Relaxed structures: AuPTe

A uniaxial stress strained AuPTe along [010]. Positive strain is tensile. Indices refer to the conventional cell of the ordered crystal (Cm). The atoms and the rest of the lattice relaxed, so that the only stress is the imposed one.

AuPTe (Cm), relaxed in PBEsol (VASP):
{"group": "Cm", "cell": {"a": 7.291, "b": 3.893, "c": 4.602, "beta": 90.17}, "sites": [["Au", "2a", 0.4985, 0.5, 0.9877], ["P", "2a", 0.3805, 0, 0.7224], ["Te", "2a", 0.1325, 0.5, 0.3392]]}

AuPTe (Cm), relaxed in r2SCAN (GPAW) (doubtful: it relaxed to a cell whose proportions differ from the given one's by over 8%):
{"group": "Cm", "cell": {"a": 8.09, "b": 3.909, "c": 4.645, "beta": 91.03}, "sites": [["Au", "2a", 0.4968, 0.5, 0.0083], ["P", "2a", 0.3989, 0, 0.2792], ["Te", "2a", 0.1158, 0.5, 0.6633]]}

AuPTe (Cm), -2.4% uniaxial strain along [010], relaxed in PBEsol (VASP):
{"group": "Cm", "cell": {"a": 7.342, "b": 3.8, "c": 4.656, "beta": 90.43}, "sites": [["Au", "2a", 0.498, 0.5, 0.0118], ["P", "2a", 0.3804, 0, 0.2804], ["Te", "2a", 0.1331, 0.5, 0.6587]]}

AuPTe (Cm), -2.4% uniaxial strain along [010], relaxed in r2SCAN (GPAW) (doubtful: it relaxed to a cell whose proportions differ from the given one's by over 8%):
{"group": "Cm", "cell": {"a": 8.171, "b": 3.815, "c": 4.692, "beta": 91.93}, "sites": [["Au", "2a", 0.4966, 0.5, 0.0079], ["P", "2a", 0.3986, 0, 0.2803], ["Te", "2a", 0.1163, 0.5, 0.6626]]}

AuPTe (Cm), -1.2% uniaxial strain along [010], relaxed in PBEsol (VASP):
{"group": "Cm", "cell": {"a": 7.313, "b": 3.847, "c": 4.629, "beta": 90.11}, "sites": [["Au", "2a", 0.4983, 0.5, 0.012], ["P", "2a", 0.3804, 0, 0.279], ["Te", "2a", 0.1329, 0.5, 0.6598]]}

AuPTe (Cm), -1.2% uniaxial strain along [010], relaxed in r2SCAN (GPAW) (doubtful: it relaxed to a cell whose proportions differ from the given one's by over 8%):
{"group": "Cm", "cell": {"a": 8.129, "b": 3.862, "c": 4.668, "beta": 91.48}, "sites": [["Au", "2a", 0.4967, 0.5, 0.0081], ["P", "2a", 0.3988, 0, 0.2798], ["Te", "2a", 0.1161, 0.5, 0.663]]}

AuPTe (Cm), +1.2% uniaxial strain along [010], relaxed in PBEsol (VASP):
{"group": "Cm", "cell": {"a": 7.264, "b": 3.94, "c": 4.576, "beta": 90.41}, "sites": [["Au", "2a", 0.4988, 0.5, 0.9872], ["P", "2a", 0.3804, 0, 0.7237], ["Te", "2a", 0.1323, 0.5, 0.3383]]}

AuPTe (Cm), +1.2% uniaxial strain along [010], relaxed in r2SCAN (GPAW) (doubtful: it relaxed to a cell whose proportions differ from the given one's by over 8%):
{"group": "Cm", "cell": {"a": 8.054, "b": 3.956, "c": 4.623, "beta": 90.63}, "sites": [["Au", "2a", 0.4968, 0.5, 0.0086], ["P", "2a", 0.3991, 0, 0.2785], ["Te", "2a", 0.1156, 0.5, 0.6637]]}

AuPTe (Cm), +2.4% uniaxial strain along [010], relaxed in PBEsol (VASP):
{"group": "Cm", "cell": {"a": 7.227, "b": 3.987, "c": 4.552, "beta": 90.61}, "sites": [["Au", "2a", 0.4993, 0.5, 0.9866], ["P", "2a", 0.3801, 0, 0.7252], ["Te", "2a", 0.1322, 0.5, 0.3374]]}

AuPTe (Cm), +2.4% uniaxial strain along [010], relaxed in r2SCAN (GPAW) (doubtful: it relaxed to a cell whose proportions differ from the given one's by over 8%):
{"group": "Cm", "cell": {"a": 8.014, "b": 4.003, "c": 4.604, "beta": 90.25}, "sites": [["Au", "2a", 0.4969, 0.5, 0.0089], ["P", "2a", 0.3993, 0, 0.2778], ["Te", "2a", 0.1153, 0.5, 0.6641]]}

AuPTe (Cm), +2.4% uniaxial strain along [010], other dimensions held, relaxed in PBEsol (VASP):
{"group": "Cm", "cell": {"a": 7.29, "b": 3.987, "c": 4.602, "beta": 90.17}, "sites": [["Au", "2a", 0.499, 0.5, 0.9868], ["P", "2a", 0.3829, 0, 0.7263], ["Te", "2a", 0.1296, 0.5, 0.336]]}

AuPTe (Cm), +2.4% uniaxial strain along [010], other dimensions held, relaxed in r2SCAN (GPAW) (doubtful: it relaxed to a cell whose proportions differ from the given one's by over 8%):
{"group": "Cm", "cell": {"a": 8.093, "b": 4.003, "c": 4.645, "beta": 90.96}, "sites": [["Au", "2a", 0.4972, 0.5, 0.0091], ["P", "2a", 0.4014, 0, 0.2751], ["Te", "2a", 0.1129, 0.5, 0.6666]]}
